Hexagonal Ag4InGe from first principles

Ag4InGe was derived from Cu4InGe (P-6m2; itself made from Ni2In by substitution) by replacing Cu by Ag.

Method
PBE: plane-wave DFT (VASP), gave the structure
PET-MAD-S 1.6: machine-learned potential, relaxed for itself

Computing times, on virtual CPUs of a shared server
Method | k-points | One run
PBE (VASP) | 10×10×7 | 1.9 min on 1 CPU
PET-MAD-S 1.6 | n/a | under 1 s on 1 CPU
One run is the wall time to compute the 6-atom cell from scratch, at fixed geometry with those k-points, plus any analysis of its bands, orbitals and charges, which differs between methods.

A machine-learned potential finds that this structure, once disturbed, distorts and gains at least 40 meV per atom. The density of states is a broadened average over interpolated bands, and can be 20% or more from the value at the Fermi level itself.

Structure
The crystal is hexagonal (P-6m2). Its primitive cell in extended XYZ format, in Å:
6
Lattice="4.7656 0 0 -2.3828 4.1272 0 0 0 5.8629" pbc="T T T"
Ag 0 0 1.458
Ag 0 0 4.405
Ag 2.383 1.376 2.931
Ag 0 2.751 0
Ge 2.383 1.376 0
In 0 2.751 2.931

Properties
Property | PBE | PET-MAD-S 1.6
Formation energy (eV/atom) | 0.084 | 0.115
Volume per atom (Å³) | 19.22 | 18.56
Density of states at E_F (states/eV per atom) | 0.34 | n/a

It has no band gap in PBE.

Stability
At 0 K, PET-MAD-S 1.6 finds it unstable, with imaginary vibration at the zone centre (down to 42i cm⁻¹). In PBE it is unstable against its elements.